Relaxed structures: PdInF6

The Pd and In atoms of PdInF6 were arranged in different patterns on the sites that they share. All patterns used one cell of 16 atoms with 4 of these sites, and the atoms and the lattice relaxed.

PdInF6 (P2/c), relaxed in PBEsol (GPAW):
{"group": "P2/c", "cell": {"a": 5.554, "b": 5.218, "c": 7.913, "beta": 95.86}, "sites": [["F", "2e", 0, 0.3819, 0.25], ["F", "2f", 0.5, 0.1042, 0.25], ["F", "4g", 0.1815, 0.1671, 0.9373], ["F", "4g", 0.3309, 0.318, 0.5637], ["In", "2c", 0, 0.5, 0], ["Pd", "2d", 0.5, 0, 0]]}

PdInF6 (P21/c), relaxed in PBEsol (GPAW):
{"group": "P2_1/c", "cell": {"a": 7.566, "b": 5.279, "c": 5.709, "beta": 95.5}, "sites": [["F", "4e", 0.0649, 0.1768, 0.8211], ["F", "4e", 0.2574, 0.6436, 0.9897], ["F", "4e", 0.4306, 0.2157, 0.2113], ["In", "2c", 0, 0, 0.5], ["Pd", "2d", 0.5, 0, 0.5]]}
